Relaxed structures: ScCu2Si2

In ScCu2Si2, every Cu atom was replaced by Co, Ni or Rh. Each began in the structure of ScCu2Si2, and the atoms and the lattice relaxed within its symmetry.

ScCu2Si2 (I4/mmm), relaxed in vdW-DF2 (VASP):
{"group": "I4/mmm", "cell": {"a": 3.913, "c": 10.29}, "sites": [["Cu", "4d", 0, 0.5, 0.25], ["Sc", "2a", 0, 0, 0], ["Si", "4e", 0, 0, 0.3882]]}

ScCu2Si2 (I4/mmm), relaxed in SCAN (VASP):
{"group": "I4/mmm", "cell": {"a": 3.797, "c": 9.899}, "sites": [["Cu", "4d", 0, 0.5, 0.25], ["Sc", "2a", 0, 0, 0], ["Si", "4e", 0, 0, 0.3854]]}

ScCo2Si2 (I4/mmm), relaxed in r2SCAN (our DFT code):
{"group": "I4/mmm", "cell": {"a": 3.747, "c": 9.538}, "sites": [["Co", "4d", 0, 0.5, 0.25], ["Sc", "2a", 0, 0, 0], ["Si", "4e", 0, 0, 0.3753]]}

ScCo2Si2 (I4/mmm), relaxed in vdW-DF2 (VASP):
{"group": "I4/mmm", "cell": {"a": 3.843, "c": 9.72}, "sites": [["Co", "4d", 0, 0.5, 0.25], ["Sc", "2a", 0, 0, 0], ["Si", "4e", 0, 0, 0.3766]]}

ScNi2Si2 (I4/mmm), relaxed in r2SCAN (our DFT code):
{"group": "I4/mmm", "cell": {"a": 3.795, "c": 9.523}, "sites": [["Ni", "4d", 0, 0.5, 0.25], ["Sc", "2a", 0, 0, 0], ["Si", "4e", 0, 0, 0.3782]]}

ScNi2Si2 (I4/mmm), relaxed in vdW-DF2 (VASP):
{"group": "I4/mmm", "cell": {"a": 3.906, "c": 9.682}, "sites": [["Ni", "4d", 0, 0.5, 0.25], ["Sc", "2a", 0, 0, 0], ["Si", "4e", 0, 0, 0.3792]]}

ScNi2Si2 (I4/mmm), relaxed in SCAN (VASP):
{"group": "I4/mmm", "cell": {"a": 3.799, "c": 9.396}, "sites": [["Ni", "4d", 0, 0.5, 0.25], ["Sc", "2a", 0, 0, 0], ["Si", "4e", 0, 0, 0.3768]]}

ScRh2Si2 (I4/mmm), relaxed in LDA (VASP):
{"group": "I4/mmm", "cell": {"a": 3.926, "c": 9.69}, "sites": [["Rh", "4d", 0, 0.5, 0.25], ["Sc", "2a", 0, 0, 0], ["Si", "4e", 0, 0, 0.3808]]}

ScRh2Si2 (I4/mmm), relaxed in vdW-DF2 (VASP):
{"group": "I4/mmm", "cell": {"a": 4.088, "c": 9.929}, "sites": [["Rh", "4d", 0, 0.5, 0.25], ["Sc", "2a", 0, 0, 0], ["Si", "4e", 0, 0, 0.3815]]}

ScRh2Si2 (I4/mmm), relaxed in SCAN (VASP):
{"group": "I4/mmm", "cell": {"a": 3.962, "c": 9.664}, "sites": [["Rh", "4d", 0, 0.5, 0.25], ["Sc", "2a", 0, 0, 0], ["Si", "4e", 0, 0, 0.3798]]}

ScRh2Si2 (I4/mmm), held on the lattice of ScCu2Si2, relaxed in r2SCAN (our DFT code):
{"group": "I4/mmm", "cell": {"a": 3.801, "c": 10.028}, "sites": [["Rh", "4d", 0, 0.5, 0.25], ["Sc", "2a", 0, 0, 0], ["Si", "4e", 0, 0, 0.3837]]}

ScRh2Si2 (I4/mmm), held on the lattice of ScCu2Si2, relaxed in PBEsol (our DFT code):
{"group": "I4/mmm", "cell": {"a": 3.773, "c": 10.01}, "sites": [["Rh", "4d", 0, 0.5, 0.25], ["Sc", "2a", 0, 0, 0], ["Si", "4e", 0, 0, 0.3844]]}

ScRh2Si2 (I4/mmm), held on the lattice of ScCu2Si2, relaxed in LDA (VASP):
{"group": "I4/mmm", "cell": {"a": 3.741, "c": 9.952}, "sites": [["Rh", "4d", 0, 0.5, 0.25], ["Sc", "2a", 0, 0, 0], ["Si", "4e", 0, 0, 0.385]]}

ScRh2Si2 (I4/mmm), held on the lattice of ScCu2Si2, relaxed in vdW-DF2 (VASP):
{"group": "I4/mmm", "cell": {"a": 3.913, "c": 10.29}, "sites": [["Rh", "4d", 0, 0.5, 0.25], ["Sc", "2a", 0, 0, 0], ["Si", "4e", 0, 0, 0.3848]]}

ScRh2Si2 (I4/mmm), held on the lattice of ScCu2Si2, relaxed in SCAN (VASP):
{"group": "I4/mmm", "cell": {"a": 3.797, "c": 9.898}, "sites": [["Rh", "4d", 0, 0.5, 0.25], ["Sc", "2a", 0, 0, 0], ["Si", "4e", 0, 0, 0.3831]]}
